Relaxed structures: CsRbClBr

In CsRbClBr, a fraction x of the Br atoms was replaced by I. Every composition used one cell of 12 atoms with 3 of these sites, and the atoms and the lattice relaxed.

CsRbClBr (P4mm), relaxed in PBEsol:
{"group": "P4mm", "cell": {"a": 4.065, "c": 8.164}, "sites": [["Br", "1b", 0.5, 0.5, 0.2602], ["Cl", "1b", 0.5, 0.5, 0.7405], ["Cs", "1a", 0, 0, 0.9906], ["Rb", "1a", 0, 0, 0.5087]]}

CsRbClI (Cmm2), relaxed in PBEsol:
{"group": "Cmm2", "cell": {"a": 5.943, "b": 5.944, "c": 8.474}, "sites": [["Cl", "2b", 0, 0.5, 0.7422], ["Cs", "2a", 0, 0, 0.9774], ["I", "2b", 0, 0.5, 0.2598], ["Rb", "2a", 0, 0, 0.5206]]}
